Relaxed structures: Pt2NiCu9

In Pt2NiCu9, every Ni atom was replaced by Al, Ti, Co or Rh. Each began in the structure of Pt2NiCu9, and the atoms and the lattice relaxed within its symmetry.

Pt2TiCu9 (P4/mmm), held on the lattice of Pt2NiCu9, relaxed in PBEsol (GPAW):
{"group": "P4/mmm", "cell": {"a": 3.648, "c": 10.812}, "sites": [["Cu", "1d", 0.5, 0.5, 0.5], ["Cu", "2f", 0, 0.5, 0], ["Cu", "2h", 0.5, 0.5, 0.1663], ["Cu", "4i", 0, 0.5, 0.3347], ["Pt", "2g", 0, 0, 0.1667], ["Ti", "1b", 0, 0, 0.5]]}
